Computed properties of Au2SrSnCl6 (R-3)

This crystal was derived from Ag2PbSnCl6 (R3) by replacing Pb by Sr, then replacing Ag by Au.

Method
We optimised the atoms and lattice with plane-wave r2SCAN in our DFT code, keeping the symmetry. We then ran the hybrid HSE06 (VASP) on the result. For comparison we relaxed it with PBEsol (our DFT code).

Computing times, on virtual CPUs of a shared AMD EPYC server
Method | k-points | One run
r2SCAN (our DFT code) | 4×4×4 | 50 s on 1 CPU
PBEsol (our DFT code) | 4×4×4 | 28 s on 1 CPU
r2SCAN+D3(BJ) (our DFT code) | 4×4×4 | 25 s on 1 CPU
HSE06 (VASP) | 3×3×3 | not given
DD-RSH-CAM+SOC (our DFT code) | 3×3×3 | 6.5 min on 4 CPUs
One run is the wall time to compute the 10-atom cell from scratch, at fixed geometry with those k-points, plus any analysis of its bands, orbitals and charges, which differs between methods. One run of DD-RSH-CAM+SOC (our DFT code) leaves out the run for its permittivity.

An atom moved by 1.0 Å as the cell relaxed, so its bonds may not be those that it was built with. A machine-learned potential finds that this structure, once disturbed, distorts and gains at least 71 meV per atom.

Structure
The crystal is trigonal (R-3). Its primitive cell in POSCAR format:
Au2SrSnCl6
1.0
3.5947 2.0754 6.5
-3.5947 2.0754 6.5
0 -4.1507 6.5
Cl Au Sn Sr
6 2 1 1
Direct
0.5448 0.8932 0.2076
0.8932 0.2076 0.5448
0.2076 0.5448 0.8932
0.0502 0.7017 0.3874
0.7017 0.3874 0.0502
0.3874 0.0502 0.7017
0.0472 0.0472 0.0472
0.5477 0.5477 0.5477
0.2975 0.2975 0.2975
0.7975 0.7975 0.7975

Properties
Property | r2SCAN | HSE06 | PBEsol
Band gap (eV) | 2.59 | 3.40 | 2.21
Formation energy (eV/atom) | −1.163 | n/a | −1.011
Volume per atom (Å³) | 29.09 | n/a | 28.39
Harmonic-mean electron mass (m_e) | 0.639 | n/a | 0.570

In r2SCAN the gap is indirect; the valence edge is mainly Cl p and Au d; the conduction edge is mainly Sn p and Au s. The hybrid DD-RSH-CAM+SOC in our DFT code disagrees on the band gap, giving 4.44 eV. The machine-learned potential MACE-MPA-0 disagrees on the volume per atom, giving 31.34 Å³.

Stability
At 0 K, r2SCAN finds it unstable, with imaginary vibration at the zone centre (down to 46i cm⁻¹).